Relaxed structures: NbV3O8

Shear strain was applied to NbV3O8 between [001] and [010]. The strain is the decrease of the right angle between them, in hundredths of a radian. Indices refer to the conventional cell of the ordered crystal (Cmmm). On the tetragonal axes of the simpler crystal in which V and Nb aren't told apart, [001] is of the type <001> and [010] is of the type <110>. Only the atoms relaxed in the strained cells.

NbV3O8 (Cmmm), +1.12% shear strain between [001] and [010], spin-polarized, relaxed in PBEsol (Quantum ESPRESSO):
{"group": "C2/m", "cell": {"a": 6.526, "b": 6.492, "c": 5.771, "beta": 90.64}, "sites": [["Nb", "2b", 0, 0.5, 0], ["O", "4g", 0, 0.1919, 0], ["O", "4h", 0, 0.2039, 0.5], ["O", "4i", 0.2033, 0.5, 0.7458], ["O", "4i", 0.2036, 0.5, 0.2573], ["V", "2d", 0, 0.5, 0.5], ["V", "4i", 0.0001, 0, 0.2639]]}

NbV3O8 (Cmmm), +2.25% shear strain between [001] and [010], spin-polarized, relaxed in PBEsol (Quantum ESPRESSO):
{"group": "C2/m", "cell": {"a": 6.526, "b": 6.492, "c": 5.771, "beta": 91.29}, "sites": [["Nb", "2b", 0, 0.5, 0], ["O", "4g", 0, 0.1919, 0], ["O", "4h", 0, 0.204, 0.5], ["O", "4i", 0.2032, 0.5, 0.7474], ["O", "4i", 0.2037, 0.5, 0.2589], ["V", "2d", 0, 0.5, 0.5], ["V", "4i", 0.0003, 0, 0.2639]]}

NbV3O8 (Cmmm), +3.38% shear strain between [001] and [010], spin-polarized, relaxed in PBEsol (Quantum ESPRESSO):
{"group": "C2/m", "cell": {"a": 6.527, "b": 6.492, "c": 5.771, "beta": 91.94}, "sites": [["Nb", "2b", 0, 0.5, 0], ["O", "4g", 0, 0.1919, 0], ["O", "4h", 0, 0.204, 0.5], ["O", "4i", 0.203, 0.5, 0.749], ["O", "4i", 0.2038, 0.5, 0.2605], ["V", "2d", 0, 0.5, 0.5], ["V", "4i", 0.0004, 0, 0.2639]]}
